Relaxed structures: TiHf2NbC4

Films of TiHf2NbC4 with (010) faces were cut to different thicknesses. Each has the bulk's composition, and bare surfaces. Indices refer to the conventional cell of the ordered crystal (C2/m). On the hexagonal axes of the simpler crystal in which Ti and Nb aren't told apart, (010) is of the type {11-20}. The in-plane lattice was held at the bulk's, and all atoms relaxed.

The (010) surface of TiHf2NbC4 (C2/m), 4.8 Å film, relaxed in PBEsol:
24
Lattice="5.497 -0.0001 0 -1.8328 10.3811 0 0 0 16.1773" pbc="T T F"
C 1.789 1.23 6.53
C 0.042 3.997 6.505
C 3.621 6.383 6.505
C 1.874 9.15 6.53
Hf 3.639 2.612 6.566
Hf 0.024 7.768 6.566
Ti 0 -0.001 6.704
Nb 1.832 5.19 6.666
Nb 2.748 -0.001 8.089
C 4.546 1.304 8.089
Hf 0.892 2.589 8.089
C 2.774 3.913 8.089
Ti -0.917 5.19 8.089
C 0.889 6.466 8.089
Hf 2.772 7.79 8.089
C -0.882 9.076 8.089
Ti 0 -0.001 9.474
Nb 1.832 5.19 9.512
C 1.79 1.23 9.647
Hf 3.639 2.612 9.612
Hf 0.024 7.768 9.612
C 1.874 9.15 9.647
C 0.043 3.997 9.672
C 3.621 6.383 9.672

The (010) surface of TiHf2NbC4 (C2/m), 6.4 Å film, relaxed in PBEsol:
32
Lattice="5.497 -0.0001 0 -1.8328 10.3811 0 0 0 17.7657" pbc="T T F"
C 1.777 1.223 6.567
Hf 3.669 2.617 6.556
C 0.037 3.996 6.583
C 3.626 6.382 6.583
Hf -0.005 7.762 6.556
C 1.885 9.156 6.567
Nb 1.832 5.189 6.746
Ti -1.833 10.38 6.749
Nb 0.915 10.38 7.911
C 4.564 1.29 7.994
Hf 0.904 2.589 8.035
C 2.776 3.919 8.036
Ti -0.917 5.189 7.965
C 0.887 6.46 8.036
Hf 2.759 7.789 8.035
C -0.9 9.089 7.994
C 1.804 1.27 9.729
Hf 3.675 2.599 9.731
Hf -0.012 7.78 9.731
C 1.86 9.109 9.729
Ti 5.497 -0.001 9.8
C 0.016 3.898 9.771
C 3.647 6.481 9.771
Nb 1.832 5.19 9.854
Ti 4.58 5.189 11.017
Nb 0.915 10.38 11.019
C 4.543 1.192 11.182
Hf 0.911 2.571 11.209
C 2.802 3.965 11.199
C 0.862 6.414 11.199
Hf 2.752 7.808 11.209
C -0.879 9.187 11.183

The (010) surface of TiHf2NbC4 (C2/m), 7.9 Å film, relaxed in PBEsol:
40
Lattice="5.497 -0.0001 0 -1.8328 10.3811 0 0 0 19.3542" pbc="T T F"
C 0.047 4.001 6.523
C 3.616 6.378 6.523
C 1.786 1.218 6.551
Hf 3.642 2.604 6.567
Hf 0.022 7.774 6.567
C 1.877 9.161 6.551
Nb 1.832 5.189 6.709
Ti 3.664 10.38 6.73
C 4.567 1.277 8.029
C 2.766 3.919 8.049
C 0.897 6.459 8.049
C -0.904 9.102 8.029
Nb 0.915 10.38 8.019
Hf 0.892 2.587 8.062
Ti 4.58 5.189 8.065
Hf 2.771 7.791 8.062
C 1.802 1.254 9.677
Hf 3.653 2.6 9.677
C -0.011 3.951 9.677
Nb 1.832 5.189 9.677
C 3.674 6.428 9.677
Hf 0.01 7.779 9.677
C 1.861 9.125 9.677
Ti 3.664 10.38 9.677
C 4.567 1.277 11.326
Hf 0.892 2.587 11.293
C 2.766 3.919 11.306
Ti 4.58 5.189 11.289
C 0.897 6.459 11.306
Hf 2.771 7.791 11.293
C -0.904 9.102 11.326
Nb 0.915 10.38 11.335
Nb 1.832 5.189 12.645
Ti 3.664 10.38 12.624
C 1.786 1.218 12.803
Hf 3.642 2.604 12.788
C 0.047 4.001 12.831
C 3.616 6.378 12.831
Hf 0.021 7.774 12.788
C 1.877 9.161 12.803
